Relaxed structures: Ge

In pure Ge, one Ge atom in 32 (site 2 of 2) was replaced by Mo, Pd or Ir. All runs used one cell of 32 atoms, in which the atoms and the lattice relaxed.

Ge (P63/mmc), relaxed in CAM-B3LYP:
{"group": "P6_3/mmc", "cell": {"a": 3.998, "c": 13.167}, "sites": [["Ge", "4e", 0, 0, 0.0931], ["Ge", "4f", "1/3", "2/3", 0.656]]}

Mo substituting for Ge (site 2 of 2) in Ge (P63/mmc), 1 in 32, spin-polarized, relaxed in r2SCAN:
{"group": "P3m1", "cell": {"a": 8.026, "c": 13.18}, "sites": [["Ge", "1a", 0, 0, 0.3474], ["Ge", "1b", "1/3", "2/3", 0.0935], ["Ge", "1b", "1/3", "2/3", 0.4063], ["Ge", "1b", "1/3", "2/3", 0.5929], ["Ge", "1b", "1/3", "2/3", 0.9071], ["Ge", "1c", "2/3", "1/3", 0.6553], ["Ge", "1c", "2/3", "1/3", 0.8422], ["Ge", "3d", 0.0002, 0.5001, 0.1561], ["Ge", "3d", 0.1668, 0.3336, 0.6559], ["Ge", "3d", 0.1669, 0.3338, 0.844], ["Ge", "3d", 0.3337, 0.1669, 0.594], ["Ge", "3d", 0.3342, 0.1671, 0.4078], ["Ge", "3d", 0.3345, 0.1673, 0.9054], ["Ge", "3d", 0.3356, 0.1678, 0.0916], ["Ge", "3d", 0.5002, 0.0004, 0.3442], ["Mo", "1a", 0, 0, 0.1576]]}

Mo substituting for Ge (site 2 of 2) in Ge (P63/mmc), 1 in 32, spin-polarized, relaxed in PBEsol:
{"group": "P3m1", "cell": {"a": 8.016, "c": 13.177}, "sites": [["Ge", "1a", 0, 0, 0.3466], ["Ge", "1b", "1/3", "2/3", 0.0938], ["Ge", "1b", "1/3", "2/3", 0.4062], ["Ge", "1b", "1/3", "2/3", 0.5927], ["Ge", "1b", "1/3", "2/3", 0.9075], ["Ge", "1c", "2/3", "1/3", 0.6561], ["Ge", "1c", "2/3", "1/3", 0.8428], ["Ge", "3d", 0.1668, 0.3336, 0.6562], ["Ge", "3d", 0.1669, 0.3338, 0.844], ["Ge", "3d", 0.3311, 0.1655, 0.0921], ["Ge", "3d", 0.334, 0.167, 0.5938], ["Ge", "3d", 0.3341, 0.1671, 0.9058], ["Ge", "3d", 0.3343, 0.1672, 0.4076], ["Ge", "3d", 0.5001, 0.0002, 0.1555], ["Ge", "3d", 0.5002, 0.0003, 0.3435], ["Mo", "1a", 0, 0, 0.1589]]}

Mo substituting for Ge (site 2 of 2) in Ge (P63/mmc), 1 in 32, spin-polarized, relaxed in CAM-B3LYP:
{"group": "P3m1", "cell": {"a": 8.019, "c": 13.211}, "sites": [["Ge", "1a", 0, 0, 0.348], ["Ge", "1b", "1/3", "2/3", 0.0934], ["Ge", "1b", "1/3", "2/3", 0.4066], ["Ge", "1b", "1/3", "2/3", 0.593], ["Ge", "1b", "1/3", "2/3", 0.9071], ["Ge", "1c", "2/3", "1/3", 0.6556], ["Ge", "1c", "2/3", "1/3", 0.842], ["Ge", "3d", 0.0001, 0.5, 0.1564], ["Ge", "3d", 0.1668, 0.3335, 0.6561], ["Ge", "3d", 0.1669, 0.3337, 0.8439], ["Ge", "3d", 0.3337, 0.1669, 0.5939], ["Ge", "3d", 0.3342, 0.1671, 0.4081], ["Ge", "3d", 0.335, 0.1675, 0.9053], ["Ge", "3d", 0.3381, 0.1691, 0.0913], ["Ge", "3d", 0.5003, 0.0005, 0.3443], ["Mo", "1a", 0, 0, 0.1566]]}

Pd substituting for Ge (site 2 of 2) in Ge (P63/mmc), 1 in 32, relaxed in r2SCAN:
{"group": "P3m1", "cell": {"a": 8.029, "c": 13.075}, "sites": [["Ge", "1a", 0, 0, 0.3362], ["Ge", "1b", "1/3", "2/3", 0.0936], ["Ge", "1b", "1/3", "2/3", 0.4072], ["Ge", "1b", "1/3", "2/3", 0.5945], ["Ge", "1b", "1/3", "2/3", 0.9064], ["Ge", "1c", "2/3", "1/3", 0.6535], ["Ge", "1c", "2/3", "1/3", 0.8443], ["Ge", "3d", 0.0005, 0.5002, 0.1558], ["Ge", "3d", 0.0006, 0.5003, 0.3441], ["Ge", "3d", 0.1661, 0.3323, 0.8455], ["Ge", "3d", 0.1664, 0.3328, 0.656], ["Ge", "3d", 0.3315, 0.1658, 0.5923], ["Ge", "3d", 0.3317, 0.1659, 0.4038], ["Ge", "3d", 0.3328, 0.1664, 0.0977], ["Ge", "3d", 0.333, 0.1665, 0.9094], ["Pd", "1a", 0, 0, 0.1505]]}

Pd substituting for Ge (site 2 of 2) in Ge (P63/mmc), 1 in 32, relaxed in PBEsol:
{"group": "P3m1", "cell": {"a": 8.026, "c": 13.053}, "sites": [["Ge", "1a", 0, 0, 0.3343], ["Ge", "1b", "1/3", "2/3", 0.0939], ["Ge", "1b", "1/3", "2/3", 0.407], ["Ge", "1b", "1/3", "2/3", 0.5945], ["Ge", "1b", "1/3", "2/3", 0.9064], ["Ge", "1c", "2/3", "1/3", 0.6539], ["Ge", "1c", "2/3", "1/3", 0.8447], ["Ge", "3d", 0.0006, 0.5003, 0.3437], ["Ge", "3d", 0.166, 0.3319, 0.8458], ["Ge", "3d", 0.1663, 0.3326, 0.6563], ["Ge", "3d", 0.3301, 0.165, 0.099], ["Ge", "3d", 0.331, 0.1655, 0.4033], ["Ge", "3d", 0.3315, 0.1658, 0.5919], ["Ge", "3d", 0.333, 0.1665, 0.9103], ["Ge", "3d", 0.5001, 0.0002, 0.155], ["Pd", "1a", 0, 0, 0.1494]]}

Ir substituting for Ge (site 2 of 2) in Ge (P63/mmc), 1 in 32, spin-polarized, relaxed in r2SCAN:
{"group": "P3m1", "cell": {"a": 8.016, "c": 13.092}, "sites": [["Ge", "1a", 0, 0, 0.3351], ["Ge", "1b", "1/3", "2/3", 0.0939], ["Ge", "1b", "1/3", "2/3", 0.4072], ["Ge", "1b", "1/3", "2/3", 0.5941], ["Ge", "1b", "1/3", "2/3", 0.907], ["Ge", "1c", "2/3", "1/3", 0.6549], ["Ge", "1c", "2/3", "1/3", 0.8466], ["Ge", "3d", 0.0006, 0.5003, 0.3442], ["Ge", "3d", 0.0013, 0.5006, 0.1562], ["Ge", "3d", 0.1665, 0.3329, 0.6559], ["Ge", "3d", 0.1666, 0.3332, 0.8447], ["Ge", "3d", 0.3253, 0.1627, 0.0963], ["Ge", "3d", 0.3313, 0.1656, 0.9081], ["Ge", "3d", 0.3322, 0.1661, 0.5926], ["Ge", "3d", 0.3322, 0.1661, 0.4047], ["Ir", "1a", 0, 0, 0.153]]}

Ir substituting for Ge (site 2 of 2) in Ge (P63/mmc), 1 in 32, spin-polarized, relaxed in PBEsol:
{"group": "P3m1", "cell": {"a": 8.015, "c": 13.08}, "sites": [["Ge", "1a", 0, 0, 0.3348], ["Ge", "1b", "1/3", "2/3", 0.0942], ["Ge", "1b", "1/3", "2/3", 0.407], ["Ge", "1b", "1/3", "2/3", 0.5941], ["Ge", "1b", "1/3", "2/3", 0.907], ["Ge", "1c", "2/3", "1/3", 0.6554], ["Ge", "1c", "2/3", "1/3", 0.8469], ["Ge", "3d", 0.0006, 0.5003, 0.3439], ["Ge", "3d", 0.0008, 0.5004, 0.1556], ["Ge", "3d", 0.1664, 0.3329, 0.6559], ["Ge", "3d", 0.1666, 0.3332, 0.8448], ["Ge", "3d", 0.3236, 0.1618, 0.0967], ["Ge", "3d", 0.3312, 0.1656, 0.9083], ["Ge", "3d", 0.3322, 0.1661, 0.4045], ["Ge", "3d", 0.3324, 0.1662, 0.5926], ["Ir", "1a", 0, 0, 0.1534]]}
